Relaxed structures: BeCd2ZnSe4

Biaxial strain was applied to BeCd2ZnSe4 in the (100) plane. Positive strain is tensile. Indices refer to the conventional cell of the ordered crystal (Pm). On the hexagonal axes of the simpler crystal in which Be and Zn aren't told apart, (100) is of the type {0001}. The atoms and the rest of the lattice relaxed, so that the only stress is the imposed one.

BeCd2ZnSe4 (Pm), -0.75% biaxial strain in the (100) plane, relaxed in PBE (GPAW):
{"group": "Pm", "cell": {"a": 6.858, "b": 4.058, "c": 7.034, "beta": 90.06}, "sites": [["Be", "1a", 0.9988, 0, 0.8363], ["Cd", "1a", 0.4919, 0, 0.1562], ["Cd", "1b", 0.4866, 0.5, 0.6761], ["Se", "1a", 0.1062, 0, 0.1465], ["Se", "1a", 0.6728, 0, 0.8292], ["Se", "1b", 0.1007, 0.5, 0.6855], ["Se", "1b", 0.6405, 0.5, 0.3368], ["Zn", "1b", 0.999, 0.5, 0.3334]]}

BeCd2ZnSe4 (Pm), +0.75% biaxial strain in the (100) plane, relaxed in PBE (GPAW):
{"group": "Pm", "cell": {"a": 6.796, "b": 4.119, "c": 7.14, "beta": 90.08}, "sites": [["Be", "1a", 0.9989, 0, 0.8369], ["Cd", "1a", 0.4952, 0, 0.157], ["Cd", "1b", 0.4895, 0.5, 0.6755], ["Se", "1a", 0.1049, 0, 0.1464], ["Se", "1a", 0.67, 0, 0.8295], ["Se", "1b", 0.0995, 0.5, 0.6853], ["Se", "1b", 0.6382, 0.5, 0.3366], ["Zn", "1b", 0.0005, 0.5, 0.3327]]}

BeCd2ZnSe4 (Pm), +1.5% biaxial strain in the (100) plane, relaxed in PBE (GPAW):
{"group": "Pm", "cell": {"a": 6.766, "b": 4.15, "c": 7.193, "beta": 90.09}, "sites": [["Be", "1a", 0.9989, 0, 0.8373], ["Cd", "1a", 0.4969, 0, 0.1572], ["Cd", "1b", 0.491, 0.5, 0.6753], ["Se", "1a", 0.1042, 0, 0.1464], ["Se", "1a", 0.6686, 0, 0.8297], ["Se", "1b", 0.099, 0.5, 0.6853], ["Se", "1b", 0.6369, 0.5, 0.3365], ["Zn", "1b", 0.0011, 0.5, 0.3323]]}

BeCd2ZnSe4 (Pm), +1.5% biaxial strain in the (100) plane, other dimensions held, relaxed in PBE (GPAW):
{"group": "Pm", "cell": {"a": 6.827, "b": 4.15, "c": 7.193, "beta": 90.07}, "sites": [["Be", "1a", 0.9983, 0, 0.8374], ["Cd", "1a", 0.496, 0, 0.1573], ["Cd", "1b", 0.4906, 0.5, 0.6753], ["Se", "1a", 0.105, 0, 0.1464], ["Se", "1a", 0.6693, 0, 0.8299], ["Se", "1b", 0.0999, 0.5, 0.6851], ["Se", "1b", 0.6375, 0.5, 0.3364], ["Zn", "1b", 0.9998, 0.5, 0.3321]]}
